Triclinic C10H8Br2Cl2Bi2Pt from first principles

This crystal was derived from C10H8Br2Cl2N2Pt (P-1) by replacing N by Bi.

The geometry is from r2SCAN+D3(BJ) (our DFT code, 500 eV cutoff) under symmetry constraints. Values from the hybrid HSE06+D3(BJ) (our DFT code) follow a separate relaxation.

Computing times, on virtual CPUs of a shared AMD EPYC server
Method | k-points | One run
r2SCAN+D3(BJ) (our DFT code) | 7×4×3 | 2.2 min on 1 CPU
r2SCAN+D3(BJ) (VASP) | 7×4×3 | not given
r2SCAN (our DFT code) | 7×4×3 | 95 s on 1 CPU
N12-SX (VASP) | 4×2×2 | not given
HSE06+D3(BJ) (our DFT code) | 4×2×2 | 94 s on 2 CPUs
One run is the wall time to compute the 25-atom cell from scratch, at fixed geometry with those k-points, plus any analysis of its bands, orbitals and charges, which differs between methods. Semilocal runs correct the energies, forces and stresses of HSE06+D3(BJ) (our DFT code) for a coarse k-mesh, and a single run's time leaves them out.

An atom moved by 2.1 Å as the cell relaxed, so its bonds may not be those that it was built with. The cell's proportions changed by 122% as it relaxed. A machine-learned potential finds that this structure, once disturbed, distorts and gains at least 10 meV per atom. Spin-orbit coupling is left out of the properties listed below, though the crystal holds Bi and Pt. The formation energy's elemental references include the Br2 molecule and diamond-cubic C. HSE06+D3(BJ) (our DFT code): In tests on layered crystals, this functional made a layer's own lattice about 1% too small, and put the layers about 3% too close. The HSE06+D3(BJ) k-mesh is coarse, which can put its gap about 0.05 eV off.

data_C10H8Br2Cl2Bi2Pt
_symmetry_space_group_name_H-M 'P-1'
_symmetry_Int_Tables_number 2
_cell_length_a 4.229
_cell_length_b 8.921
_cell_length_c 10.176
_cell_angle_alpha 81.77
_cell_angle_beta 78.74
_cell_angle_gamma 85.86
loop_
_atom_site_label
_atom_site_fract_x
_atom_site_fract_y
_atom_site_fract_z
H1 0.7502 0.0151 0.4032
H2 0.3344 0.5054 0.6129
H3 0.4405 0.5648 0.1949
H4 0.2978 0.4015 0.0511
C1 0.6861 0.1209 0.3455
C2 0.696 0.2549 0.3935
C3 0.6238 0.4023 0.335
C4 0.4907 0.4436 0.2182
C5 0.4195 0.3514 0.1325
Bi1 0.4676 0.105 0.1676
Cl1 0.0573 0.2329 0.8679
Br1 0.1569 0.7518 0.4353
Pt1 0 0 0

Property | Method and value
Band gap (eV) | r2SCAN+D3(BJ) gives 0.13, HSE06+D3(BJ) gives 0.48
Formation energy (eV/atom) | r2SCAN+D3(BJ) gives 0.086, HSE06+D3(BJ) gives 0.147
Volume per atom (Å³) | r2SCAN+D3(BJ) gives 14.89, HSE06+D3(BJ) gives 14.73

In r2SCAN+D3(BJ) it is unstable against its elements.